Relaxed structures from a DFT study of interstitial H in GaAs (F-43m)

They can include metastable forms and reference structures, such as a clean host or a free molecule. Learned potentials proposed many of the starting structures, and made any amorphous part.

A periodic cell (As64Ga64H, atomic moments summing to 0.6 μB), relaxed in r2SCAN:
129
Lattice="-11.336 0 11.336 0 11.336 11.336 -11.336 11.336 0" pbc="T T T"
Ga -5.666 5.666 0
Ga -5.667 2.84 2.827
Ga -8.502 5.676 2.826
Ga -2.906 0.018 2.905
Ga -11.326 8.408 2.927
As -4.248 4.255 4.245
As -7.086 7.09 4.247
As -9.922 9.921 4.244
As -12.748 12.755 4.245
Ga -5.68 0.001 5.68
Ga -8.493 2.842 5.653
Ga -2.828 2.841 5.663
Ga -11.334 5.638 5.695
Ga -5.665 5.674 5.662
Ga -0.001 5.667 5.665
Ga -14.175 8.495 5.678
Ga -8.503 8.506 5.664
Ga -11.339 11.333 5.666
Ga -5.67 11.331 5.67
Ga -8.507 14.166 5.669
As -7.079 4.257 7.077
As -9.917 7.084 7.081
As -4.249 7.09 7.083
As -12.752 9.917 7.084
As -7.089 9.918 7.086
As -9.923 12.748 7.085
As -15.58 12.756 7.077
As -12.751 15.588 7.086
Ga -8.455 0.013 8.453
Ga -5.653 2.843 8.491
Ga -11.325 2.857 8.476
Ga -14.171 5.663 8.508
Ga -8.496 5.676 8.495
Ga -2.828 5.676 8.499
Ga -17.002 8.498 8.507
Ga -11.333 8.499 8.499
Ga -5.668 8.506 8.499
Ga -14.168 11.338 8.498
Ga -8.505 11.335 8.503
Ga -11.336 14.169 8.503
Ga -5.67 14.165 8.506
Ga -8.506 17.001 8.504
As -9.911 4.26 9.91
As -12.752 7.086 9.916
As -7.082 7.085 9.915
As -15.583 9.921 9.917
As -9.919 9.916 9.918
As -4.248 9.92 9.918
As -7.087 12.749 9.922
As -18.405 12.763 9.906
As -12.752 12.752 9.918
As -15.582 15.592 9.915
As -9.924 15.588 9.922
As -12.746 18.431 9.917
Ga -11.13 0.173 11.137
Ga -14.157 2.835 11.335
Ga -8.472 2.862 11.323
Ga -5.692 5.642 11.333
Ga -11.331 5.671 11.33
Ga -2.922 8.414 11.322
Ga -19.829 8.514 11.329
Ga -14.168 8.503 11.334
Ga -8.5 8.5 11.333
Ga -16.999 11.342 11.328
Ga -11.335 11.335 11.334
Ga -5.667 11.334 11.337
Ga -14.169 14.172 11.332
Ga -8.504 14.169 11.335
Ga -11.339 17.008 11.338
H -12.06 21.852 12.082
As -12.75 4.257 12.748
As -18.415 9.924 12.748
As -21.201 12.804 12.746
As -15.584 12.753 12.75
As -4.248 12.755 12.749
As -7.089 15.589 12.75
As -9.92 18.432 12.745
As -15.587 7.087 12.751
As -9.918 7.086 12.751
As -12.753 9.92 12.751
As -7.084 9.918 12.751
As -9.92 12.753 12.751
As -18.419 15.584 12.761
As -12.752 15.586 12.751
As -15.637 18.365 12.763
As -13.089 20.906 13.091
Ga -11.336 2.838 14.155
Ga -14.169 5.673 14.167
Ga -8.507 5.665 14.17
Ga -17.003 8.505 14.167
Ga -11.336 8.503 14.167
Ga -5.677 8.495 14.173
Ga -19.836 11.335 14.158
Ga -14.17 11.336 14.168
Ga -8.499 11.338 14.167
Ga -17.007 14.158 14.173
Ga -11.334 14.172 14.169
Ga -14.178 16.986 14.177
As -12.752 7.087 15.584
As -15.587 9.92 15.585
As -9.918 9.921 15.582
As -18.427 12.746 15.591
As -12.752 12.753 15.583
As -7.079 12.755 15.58
As -21.258 15.582 15.586
As -15.595 15.572 15.594
As -9.916 15.592 15.582
As -18.427 18.413 15.591
As -12.766 18.361 15.642
As -15.626 21.246 15.625
Ga -14.17 8.504 17
Ga -8.508 8.498 17.001
Ga -11.33 11.342 16.998
Ga -14.174 14.158 17.008
Ga -17.008 16.996 17.008
As -12.75 9.924 18.413
As -15.591 12.745 18.426
As -9.908 12.762 18.405
As -18.425 15.58 18.424
As -12.762 15.581 18.422
As -21.258 18.416 18.421
As -15.592 18.412 18.427
As -18.407 21.241 18.406
Ga -11.332 8.515 19.827
Ga -14.16 11.334 19.836
As -12.747 12.797 21.207
As -21.179 21.258 21.177
As -15.587 15.58 21.258
As -18.422 18.415 21.256

A periodic cell (As64Ga64H, charge +1), relaxed in r2SCAN:
129
Lattice="-11.336 0 11.336 0 11.336 11.336 -11.336 11.336 0" pbc="T T T"
Ga -2.833 2.836 0.001
Ga -11.333 11.335 0.002
Ga -2.831 0.002 2.834
Ga -5.655 2.84 2.828
Ga 0 2.834 2.833
Ga -8.465 5.703 2.821
Ga -2.834 5.665 2.832
Ga -11.331 8.512 2.828
Ga -5.685 8.483 2.823
Ga -8.505 11.335 2.832
As -4.249 4.253 4.252
As -7.079 7.091 4.263
As -9.918 9.92 4.252
As -12.752 12.754 4.25
Ga -8.475 2.808 5.676
Ga -2.832 2.833 5.666
Ga -11.359 5.694 5.675
Ga -5.668 5.661 5.669
Ga -14.177 8.51 5.675
Ga -8.509 8.502 5.669
Ga -2.839 8.48 5.672
Ga -16.994 11.328 5.676
Ga -11.337 11.338 5.665
Ga -5.69 11.331 5.673
Ga -8.504 14.172 5.668
Ga -11.334 17.001 5.668
As -7.087 4.251 7.091
As -9.921 7.086 7.09
As -4.259 7.077 7.093
As -12.751 9.92 7.085
As -7.096 9.914 7.093
As -15.586 12.756 7.085
As -9.918 12.753 7.082
As -12.754 15.589 7.083
Ga -11.337 2.831 8.517
Ga -14.17 5.672 8.505
Ga -8.505 5.668 8.507
Ga -11.341 8.504 8.506
Ga -5.673 8.5 8.506
Ga -19.829 11.326 8.508
Ga -14.178 11.328 8.493
Ga -8.51 11.337 8.503
Ga -2.838 11.333 8.52
Ga -17.006 14.163 8.504
Ga -11.33 14.176 8.489
Ga -5.679 14.179 8.512
Ga -14.172 16.997 8.501
Ga -11.326 19.826 8.511
As -9.918 4.252 9.923
As -12.751 7.083 9.92
As -7.089 7.086 9.923
As -15.587 9.916 9.918
As -9.923 9.921 9.924
As -4.257 9.915 9.926
As -7.076 12.746 9.909
As -18.422 12.751 9.921
As -12.754 12.755 9.897
As -15.592 15.587 9.922
As -9.913 15.593 9.907
As -12.766 18.431 9.907
Ga -16.994 5.672 11.328
Ga -11.338 5.666 11.338
Ga -5.673 5.668 11.338
Ga -19.831 8.505 11.328
Ga -14.173 8.495 11.328
Ga -8.506 8.503 11.34
Ga -2.835 8.504 11.34
Ga -17.01 11.327 11.328
Ga -11.361 11.338 11.316
Ga -5.668 11.337 11.341
Ga -14.177 14.144 11.311
Ga -19.84 14.166 11.338
Ga -8.461 14.185 11.295
Ga -11.322 17.044 11.293
As -12.748 9.91 12.75
As -9.868 12.733 12.703
As -12.787 15.641 12.697
As -7.074 15.592 12.748
As -9.914 18.429 12.748
As -12.753 4.25 12.754
As -15.585 7.084 12.753
As -9.918 7.083 12.753
As -18.422 9.918 12.753
As -7.088 9.921 12.755
As -21.256 12.752 12.753
As -15.598 12.755 12.75
As -4.248 12.753 12.752
As -18.425 15.588 12.752
As -15.591 18.423 12.753
As -12.753 21.257 12.751
Ga -11.03 14.49 13.866
Ga -14.26 11.243 14.127
Ga -11.338 8.488 14.171
Ga -5.67 8.504 14.174
Ga -8.478 11.338 14.192
Ga -17.019 14.167 14.171
Ga -19.841 17.001 14.173
Ga -14.175 17.031 14.19
H -12.112 13.377 14.864
As -12.754 7.079 15.588
As -15.628 9.877 15.604
As -9.91 9.908 15.579
As -18.427 12.751 15.588
As -7.062 12.755 15.589
As -21.256 15.586 15.587
As -15.593 15.588 15.577
As -9.867 15.637 15.624
As -18.42 18.419 15.584
As -12.753 18.442 15.587
As -15.586 21.256 15.585
As -12.974 12.512 15.805
Ga -17.005 17.009 17.004
Ga -19.828 19.83 17.007
Ga -11.282 11.254 17.081
Ga -14.243 14.209 17.075
As -12.767 9.888 18.45
As -9.913 12.756 18.434
As -18.418 15.587 18.416
As -12.745 15.587 18.428
As -21.254 18.421 18.418
As -15.585 18.419 18.42
As -18.418 21.252 18.422
As -15.617 12.74 18.45
Ga -19.829 17.009 19.827
Ga -17.002 19.833 19.837
As -12.754 12.751 21.26
As -15.583 15.586 21.252
As -18.418 18.42 21.253
As -21.255 21.254 21.255

A periodic cell (As64Ga64H, charge +1), relaxed in r2SCAN:
129
Lattice="-11.336 0 11.336 0 11.336 11.336 -11.336 11.336 0" pbc="T T T"
Ga -5.671 5.672 0.002
Ga -8.502 8.504 0.003
Ga -11.332 11.333 0.001
Ga -5.663 2.831 2.832
As -4.236 4.243 4.244
As -7.052 7.071 4.228
As -9.921 9.917 4.25
As -12.749 12.752 4.246
Ga -8.42 8.543 5.606
Ga -5.64 5.661 5.664
Ga -2.831 8.503 5.671
Ga -11.311 11.363 5.66
Ga -14.159 14.169 5.668
Ga -11.335 17.006 5.672
As -9.684 6.853 6.89
As -12.803 9.966 7.045
As -7.03 4.199 7.069
As -4.243 7.082 7.088
As -7.076 9.924 7.105
As -15.587 12.754 7.075
As -9.921 12.774 7.088
As -12.753 15.588 7.087
H -10.44 7.718 7.909
Ga -8.392 5.561 8.547
Ga -17.016 8.508 8.511
Ga -5.65 8.497 8.506
Ga -19.836 11.332 8.508
Ga -2.831 11.332 8.503
Ga -14.202 11.368 8.519
Ga -8.502 11.364 8.488
Ga -16.976 14.144 8.518
Ga -11.341 14.182 8.512
Ga -5.671 14.172 8.503
Ga -14.165 17.002 8.508
Ga -8.506 17.007 8.505
Ga -11.336 19.837 8.506
Ga -11.644 8.814 8.801
As -9.916 4.238 9.924
As -7.07 7.085 9.926
As -15.594 9.923 9.927
As -4.246 9.92 9.924
As -18.417 12.748 9.922
As -12.757 12.762 9.928
As -7.085 12.756 9.925
As -15.581 15.585 9.924
As -9.919 15.591 9.926
As -12.751 18.42 9.922
As -12.802 7.06 9.972
As -9.892 9.974 9.98
Ga -14.167 2.833 11.334
Ga -17.01 11.338 11.35
Ga -5.666 11.335 11.335
Ga -19.829 14.159 11.347
Ga -8.504 14.174 11.339
Ga -16.995 16.993 11.349
Ga -11.338 17.004 11.34
Ga -14.167 19.833 11.338
Ga -11.308 5.666 11.356
Ga -14.207 8.517 11.38
Ga -8.498 8.475 11.361
Ga -11.353 11.379 11.387
Ga -14.173 14.175 11.351
As -12.748 4.25 12.747
As -15.592 7.079 12.767
As -9.919 7.086 12.776
As -18.421 9.916 12.761
As -12.76 9.927 12.772
As -7.083 9.919 12.751
As -21.252 12.748 12.754
As -15.588 12.753 12.761
As -9.91 12.767 12.775
As -4.249 12.753 12.75
As -18.419 15.583 12.759
As -12.749 15.588 12.762
As -7.081 15.585 12.753
As -15.584 18.419 12.756
As -9.918 18.422 12.754
As -12.754 21.256 12.752
Ga -14.159 5.667 14.17
Ga -16.99 8.51 14.167
Ga -11.341 8.508 14.186
Ga -19.833 11.339 14.171
Ga -14.178 11.344 14.189
Ga -8.5 11.329 14.175
Ga -2.833 11.335 14.166
Ga -22.665 14.17 14.165
Ga -17.004 14.166 14.176
Ga -11.342 14.167 14.177
Ga -19.831 16.995 14.18
Ga -14.178 16.995 14.17
Ga -8.5 17.004 14.159
Ga -17.006 19.832 14.168
Ga -11.335 19.837 14.161
As -12.753 7.084 15.592
As -15.589 9.921 15.599
As -9.917 9.921 15.593
As -7.077 12.746 15.583
As -18.421 12.751 15.593
As -12.753 12.757 15.599
As -21.259 15.588 15.589
As -15.589 15.584 15.592
As -9.906 15.572 15.579
As -18.423 18.424 15.589
As -12.759 18.427 15.581
As -15.589 21.257 15.582
Ga -17.002 11.344 17.011
Ga -11.338 11.334 17.008
Ga -8.497 14.147 17.005
Ga -19.833 14.179 16.999
Ga -14.181 14.164 17.009
Ga -11.395 16.938 16.954
Ga -17.016 16.996 16.999
Ga -19.84 19.836 17.009
Ga -14.202 19.814 16.995
Ga -17.005 22.665 17.006
As -12.751 9.918 18.424
As -9.917 12.746 18.425
As -15.588 12.753 18.432
As -18.424 15.589 18.426
As -12.765 15.576 18.441
As -21.256 18.422 18.424
As -15.61 18.422 18.422
As -18.422 21.256 18.423
Ga -11.332 14.154 19.842
Ga -14.201 17.004 19.823
As -12.753 12.749 21.259
As -15.59 15.588 21.26
As -18.424 18.422 21.26
As -21.254 21.254 21.258

A periodic cell (As27Ga27H, charge +1), relaxed in r2SCAN:
55
Lattice="-8.502 0 8.502 0 8.502 8.502 -8.502 8.502 0" pbc="T T T"
Ga -2.833 5.661 2.831
Ga -5.639 8.434 2.937
Ga -0.154 3.057 2.983
As -4.245 4.237 4.234
As -9.89 9.887 4.224
As -7.104 7.048 4.287
Ga -2.803 2.849 5.638
Ga -5.686 0.028 5.689
Ga -5.652 5.647 5.667
Ga -11.344 5.678 5.668
Ga -8.487 8.497 5.693
Ga -2.834 8.465 5.664
Ga -5.65 11.309 5.7
Ga -8.502 14.164 5.668
As -7.121 4.266 7.06
As -9.951 7.114 7.088
As -4.252 7.064 7.086
As -7.082 9.914 7.102
As -12.73 9.966 7.061
As -9.903 12.741 7.082
Ga -5.618 2.955 8.441
Ga -8.502 5.712 8.475
Ga -0.107 8.438 8.468
Ga -11.361 8.528 8.516
Ga -5.666 8.486 8.499
Ga -8.503 11.329 8.512
Ga -2.872 11.311 8.477
Ga -11.34 14.148 8.488
Ga -5.689 14.172 8.519
H -14.533 9.074 8.882
As -9.936 4.262 9.849
As -15.509 9.771 9.836
As -12.754 7.072 9.936
As -7.088 7.089 9.92
As -9.92 9.918 9.926
As -4.268 9.916 9.914
As -7.094 12.748 9.926
As -9.957 15.552 9.936
As -12.737 12.765 9.95
Ga -5.648 5.71 11.332
Ga -8.506 8.501 11.336
Ga -2.861 8.499 11.32
Ga -11.329 11.323 11.346
Ga -5.68 11.33 11.334
Ga -8.511 14.156 11.34
As -9.911 7.066 12.744
As -12.738 9.912 12.774
As -7.095 9.919 12.751
As -15.523 12.764 12.77
As -9.934 12.757 12.761
As -12.761 15.617 12.781
Ga -8.519 11.325 14.154
As -9.943 9.914 15.568
As -12.764 12.775 15.592
As -15.606 15.577 15.588

A periodic cell (As27Ga27H, charge +1), relaxed in HSE06:
55
Lattice="-8.502 0 8.502 0 8.502 8.502 -8.502 8.502 0" pbc="T T T"
Ga -0.03 2.85 2.822
Ga -8.422 5.624 2.847
As -4.245 4.243 4.227
As -7.071 7.094 4.241
As -9.917 9.906 4.231
Ga -2.835 2.823 5.64
Ga -5.66 5.655 5.64
Ga -0.033 5.663 5.635
Ga -8.503 8.499 5.654
As -7.083 4.252 7.058
As -9.915 7.084 7.063
As -4.261 7.087 7.059
As -12.751 9.913 7.061
As -7.086 9.916 7.065
As -9.922 12.737 7.063
Ga -8.201 0.31 8.187
Ga -2.929 5.575 8.432
Ga -5.659 2.838 8.466
Ga -11.334 2.854 8.494
Ga -14.139 5.667 8.497
Ga -8.495 5.672 8.473
Ga -11.326 8.504 8.473
Ga -5.679 8.496 8.48
Ga -8.505 11.325 8.479
H -9.499 16.318 9.097
As -9.912 4.263 9.892
As -12.728 7.085 9.896
As -7.087 7.082 9.896
As -9.916 9.914 9.896
As -4.251 9.916 9.88
As -12.786 12.721 9.922
As -7.068 12.741 9.876
As -15.544 9.951 9.951
As -10.137 15.367 10.084
Ga -11.333 5.658 11.316
Ga -5.699 5.66 11.321
Ga -14.133 8.475 11.324
Ga -8.495 8.505 11.307
Ga -11.332 11.316 11.31
Ga -5.655 11.334 11.306
Ga -2.917 8.529 11.382
As -9.914 7.085 12.714
As -12.75 9.922 12.74
As -7.079 9.924 12.719
As -15.6 12.744 12.746
As -9.935 12.766 12.712
As -12.783 15.564 12.753
Ga -11.338 8.472 14.126
Ga -5.659 8.51 14.131
Ga -8.488 11.373 14.102
Ga -14.175 11.331 14.155
Ga -11.333 14.174 14.159
As -9.952 9.971 15.502
As -15.551 15.554 15.531
As -12.751 12.749 15.562

A periodic cell (As27Ga27H, charge -1), relaxed in HSE06:
55
Lattice="-8.502 0 8.502 0 8.502 8.502 -8.502 8.502 0" pbc="T T T"
Ga -8.136 8.121 0.362
H -7.205 7.12 1.3
As -4.283 4.283 4.221
As -7.113 7.118 4.233
As -9.953 9.937 4.221
Ga -2.865 2.861 5.64
Ga -5.701 5.705 5.644
Ga -8.531 8.524 5.649
As -7.113 4.268 7.05
As -9.945 7.1 7.061
As -4.265 7.115 7.054
As -12.784 9.937 7.053
As -7.106 9.941 7.061
As -9.945 12.781 7.061
Ga -5.687 2.879 8.473
Ga -8.526 5.678 8.479
Ga -2.886 5.682 8.484
Ga -11.358 8.524 8.477
Ga -5.686 8.519 8.48
Ga -8.528 11.354 8.479
As -9.955 4.268 9.893
As -12.774 7.117 9.892
As -7.109 7.1 9.897
As -9.945 9.94 9.901
As -15.563 10.019 9.942
As -4.274 9.953 9.889
As -12.768 12.754 9.909
As -7.115 12.771 9.89
As -10.037 15.561 9.958
Ga -8.533 2.876 11.317
Ga -11.361 5.705 11.305
Ga -5.695 5.675 11.312
Ga -14.182 8.546 11.326
Ga -8.525 8.519 11.321
Ga -2.902 8.521 11.321
Ga -5.704 11.362 11.302
Ga -8.53 14.195 11.314
Ga -11.348 11.355 11.353
As -9.951 7.114 12.742
As -7.117 9.953 12.732
As -15.6 12.752 12.74
As -12.772 15.586 12.733
As -12.735 9.919 12.772
As -9.909 12.739 12.772
Ga -8.521 5.68 14.121
Ga -5.682 8.521 14.101
Ga -11.273 8.581 14.235
Ga -8.57 11.278 14.227
Ga -14.155 11.353 14.159
Ga -11.354 14.149 14.153
As -15.545 15.558 15.467
As -12.732 12.736 15.598
As -9.759 9.776 15.748
Ga -11.279 11.275 16.938
Ga -14.191 14.192 16.976

A periodic cell (As27Ga27H, net moment 1 μB), relaxed in HSE06:
55
Lattice="-8.502 0 8.502 0 8.502 8.502 -8.502 8.502 0" pbc="T T T"
Ga -2.909 0.046 2.875
As -4.248 4.267 4.213
As -7.092 7.087 4.217
As -9.912 9.938 4.223
Ga -2.828 2.857 5.636
Ga -5.673 5.67 5.634
Ga -8.506 8.506 5.636
As -12.743 9.93 7.045
As -7.085 4.256 7.057
As -9.919 7.091 7.053
As -4.259 7.089 7.055
As -7.093 9.927 7.059
As -9.913 12.776 7.056
Ga -8.287 0.172 8.262
Ga -5.661 2.835 8.463
Ga -2.923 5.596 8.457
Ga -8.497 5.678 8.467
Ga -11.334 8.514 8.464
Ga -5.673 8.508 8.473
Ga -8.507 11.35 8.476
H -9.168 16.097 9.2
As -9.917 4.264 9.885
As -12.753 7.098 9.884
As -7.083 7.091 9.89
As -9.917 9.925 9.887
As -4.259 9.936 9.884
As -15.554 9.962 9.892
As -12.788 12.712 9.9
As -7.091 12.779 9.885
As -10.262 15.287 10.215
Ga -8.503 2.85 11.296
Ga -11.336 5.682 11.3
Ga -5.67 5.667 11.302
Ga -14.174 8.505 11.299
Ga -8.494 8.515 11.303
Ga -11.34 11.325 11.311
Ga -5.674 11.357 11.299
Ga -8.502 14.099 11.387
As -9.918 7.098 12.717
As -12.761 9.915 12.73
As -7.072 9.926 12.717
As -15.589 12.757 12.725
As -12.76 15.572 12.732
As -9.927 12.706 12.766
Ga -8.498 5.689 14.13
Ga -11.334 8.502 14.139
Ga -5.629 8.508 14.106
Ga -14.176 11.338 14.142
Ga -8.491 11.329 14.141
Ga -11.333 14.166 14.144
As -9.931 9.955 15.529
As -15.513 15.599 15.481
As -12.756 12.754 15.558
Ga -11.333 11.349 16.976
Ga -14.165 14.188 16.967

A periodic cell (As27Ga27H, charge +1), relaxed in DD-RSH-CAM:
55
Lattice="-8.502 0 8.502 0 8.502 8.502 -8.502 8.502 0" pbc="T T T"
Ga -0.03 2.852 2.823
Ga -8.417 5.628 2.844
As -4.245 4.242 4.227
As -7.07 7.096 4.243
As -9.916 9.906 4.23
Ga -2.834 2.822 5.64
Ga -5.66 5.654 5.641
Ga -0.034 5.663 5.633
Ga -8.503 8.5 5.655
As -7.084 4.25 7.059
As -9.915 7.084 7.063
As -4.261 7.089 7.059
As -12.753 9.913 7.061
As -7.086 9.916 7.065
As -9.92 12.737 7.062
Ga -8.204 0.307 8.192
Ga -2.928 5.576 8.43
Ga -5.661 2.836 8.469
Ga -11.333 2.855 8.495
Ga -14.137 5.666 8.497
Ga -8.495 5.672 8.472
Ga -11.326 8.504 8.472
Ga -5.679 8.496 8.48
Ga -8.505 11.324 8.479
H -9.509 16.32 9.093
As -9.911 4.264 9.891
As -12.726 7.085 9.895
As -7.087 7.082 9.897
As -9.915 9.914 9.895
As -4.251 9.916 9.878
As -12.785 12.722 9.924
As -7.066 12.74 9.874
As -15.546 9.949 9.958
As -10.132 15.371 10.078
Ga -11.333 5.657 11.317
Ga -5.699 5.66 11.321
Ga -14.131 8.473 11.325
Ga -8.494 8.505 11.307
Ga -11.331 11.315 11.31
Ga -5.654 11.333 11.306
Ga -2.914 8.53 11.379
As -9.914 7.086 12.712
As -12.75 9.923 12.742
As -7.079 9.924 12.72
As -15.6 12.744 12.747
As -9.935 12.771 12.708
As -12.782 15.564 12.752
Ga -11.338 8.471 14.125
Ga -5.661 8.507 14.133
Ga -8.491 11.374 14.101
Ga -14.175 11.331 14.156
Ga -11.333 14.174 14.159
As -9.955 9.97 15.503
As -15.555 15.549 15.534
As -12.751 12.749 15.561

A periodic cell (As27Ga27H, charge -1), relaxed in DD-RSH-CAM:
55
Lattice="-8.502 0 8.502 0 8.502 8.502 -8.502 8.502 0" pbc="T T T"
Ga -8.13 8.117 0.368
H -7.179 7.091 1.325
As -4.281 4.281 4.222
As -7.118 7.122 4.23
As -9.951 9.936 4.226
Ga -2.861 2.861 5.642
Ga -5.702 5.707 5.638
Ga -8.53 8.523 5.652
As -7.116 4.27 7.043
As -4.266 7.119 7.049
As -9.945 7.098 7.062
As -12.779 9.938 7.054
As -7.103 9.941 7.061
As -9.942 12.778 7.065
Ga -5.686 2.88 8.466
Ga -8.525 5.676 8.48
Ga -2.888 5.68 8.478
Ga -11.354 8.523 8.477
Ga -5.686 8.518 8.482
Ga -8.525 11.349 8.481
As -9.962 4.269 9.89
As -12.777 7.12 9.888
As -7.107 7.099 9.899
As -9.945 9.941 9.904
As -15.569 10.03 9.938
As -4.276 9.959 9.886
As -12.768 12.754 9.908
As -7.119 12.775 9.886
As -10.044 15.566 9.954
Ga -8.54 2.879 11.319
Ga -11.366 5.706 11.303
Ga -5.692 5.673 11.313
Ga -14.191 8.544 11.317
Ga -8.524 8.518 11.321
Ga -2.903 8.528 11.322
Ga -5.706 11.367 11.299
Ga -8.532 14.2 11.308
Ga -11.349 11.353 11.354
As -9.956 7.118 12.74
As -7.119 9.96 12.73
As -15.6 12.753 12.74
As -12.771 15.587 12.735
As -12.738 9.911 12.769
As -9.905 12.742 12.769
Ga -8.527 5.679 14.119
Ga -5.681 8.528 14.101
Ga -11.266 8.587 14.241
Ga -8.579 11.27 14.233
Ga -14.154 11.352 14.158
Ga -11.353 14.149 14.153
As -15.55 15.562 15.461
As -12.735 12.739 15.602
As -9.738 9.755 15.77
Ga -11.274 11.269 16.93
Ga -14.197 14.196 16.974

A periodic cell (As27Ga27H, net moment 1 μB), relaxed in DD-RSH-CAM:
55
Lattice="-8.502 0 8.502 0 8.502 8.502 -8.502 8.502 0" pbc="T T T"
Ga -2.907 0.053 2.873
As -4.248 4.266 4.213
As -7.091 7.089 4.218
As -9.909 9.941 4.224
Ga -2.827 2.857 5.637
Ga -5.673 5.67 5.634
Ga -8.506 8.506 5.638
As -12.743 9.931 7.043
As -7.084 4.256 7.056
As -9.92 7.091 7.053
As -4.26 7.091 7.054
As -7.094 9.926 7.059
As -9.91 12.777 7.055
Ga -8.289 0.17 8.264
Ga -5.663 2.832 8.463
Ga -2.922 5.598 8.452
Ga -8.496 5.679 8.466
Ga -11.334 8.515 8.463
Ga -5.674 8.508 8.473
Ga -8.507 11.349 8.476
H -9.174 16.079 9.208
As -9.917 4.267 9.885
As -12.751 7.099 9.884
As -7.083 7.091 9.891
As -9.917 9.924 9.887
As -4.261 9.939 9.881
As -15.557 9.96 9.898
As -12.787 12.713 9.899
As -7.091 12.78 9.882
As -10.262 15.291 10.213
Ga -8.504 2.853 11.297
Ga -11.336 5.681 11.3
Ga -5.668 5.667 11.302
Ga -14.173 8.503 11.299
Ga -8.493 8.516 11.303
Ga -11.34 11.325 11.311
Ga -5.675 11.359 11.298
Ga -8.498 14.1 11.386
As -9.917 7.098 12.715
As -12.761 9.915 12.73
As -7.071 9.926 12.718
As -15.587 12.758 12.725
As -12.756 15.573 12.729
As -9.925 12.705 12.766
Ga -8.498 5.689 14.128
Ga -11.336 8.5 14.137
Ga -5.629 8.506 14.106
Ga -14.176 11.338 14.143
Ga -8.491 11.325 14.145
Ga -11.332 14.166 14.142
As -9.938 9.952 15.532
As -15.515 15.595 15.482
As -12.756 12.755 15.557
Ga -11.334 11.352 16.978
Ga -14.163 14.188 16.968
